Crystal record: LiSr2CuSb2 (P-6m2)

This crystal was derived from LiSr2CuAs2 (P-6m2) by replacing As by Sb.

r2SCAN: meta-GGA DFT (VASP), gave the structure
HSE06: hybrid DFT (VASP), at the r2SCAN geometry

Computing times, on virtual CPUs of a shared Intel Xeon server
Method | k-points | One run
r2SCAN (VASP) | 6×6×3 | not given
r2SCAN+D3(BJ) (GPAW) | 6×6×3 | 8.6 min on 2 CPUs
TPSSh (VASP) | 4×4×2 | not given
HSE06 (VASP) | 4×4×2 | not given
One run is the wall time to compute the 6-atom cell from scratch, at fixed geometry with those k-points, plus any analysis of its bands, orbitals and charges, which differs between methods. Semilocal runs correct the energies, forces and stresses of HSE06 (VASP) for a coarse k-mesh, and a single run's time leaves them out.

Spin-orbit coupling is left out of the properties listed below, though the crystal holds Sb. For the thermal conductivity, force constants were fitted to randomly displaced supercells, with k-meshes of their own, for the phonons' Boltzmann equation with three-phonon, four-phonon and isotope scattering. The crystal is perfect, ordered and at its 0 K volume, and conduction and scattering by electrons are left out. With r2SCAN or PBEsol, half of about 90 measured crystals came within a fifth and nine in ten within a factor of 2, not counting the softest and most anharmonic, for which no value is given. Where no program gave Born charges under r2SCAN, PBEsol's were used, which in eleven tests changed a value by up to 4%. A learned potential lacks long-range dipole forces, and is typically 10 to 25% from DFT. The HSE06 k-mesh is coarse, which can put its gap about 0.05 eV off. A review of the runs doubts the band gap from LDA (GPAW), as the result may owe much to the strain of another method's geometry.

Property | r2SCAN | HSE06
Band gap (eV) | 0.63 | 0.92
Formation energy (eV/atom) | −0.967 | n/a
Volume per atom (Å³) | 27.02 | n/a
Mean lattice thermal conductivity at 300 K (W/(m K)) | 3.47 | n/a

In r2SCAN the gap is indirect; the valence edge is mainly Sb p and Cu d; the conduction edge is mainly Sr d and Cu d. PBEsol in the program VASP disagrees on the band gap, giving 0.28 eV. LDA in the program GPAW disagrees on the band gap, giving 0.35 eV.

At 0 K, PBEsol in the program VASP finds no imaginary vibration at the zone centre.

data_LiSr2CuSb2
_symmetry_space_group_name_H-M 'P-6m2'
_symmetry_Int_Tables_number 187
_cell_length_a 4.63
_cell_length_b 4.63
_cell_length_c 8.734
_cell_angle_alpha 90
_cell_angle_beta 90
_cell_angle_gamma 120
loop_
_atom_site_label
_atom_site_fract_x
_atom_site_fract_y
_atom_site_fract_z
Li1 0 0 0
Cu1 0.6667 0.3333 0.5
Sb1 0 0 0.5
Sb2 0.6667 0.3333 0
Sr1 0.3333 0.6667 0.2513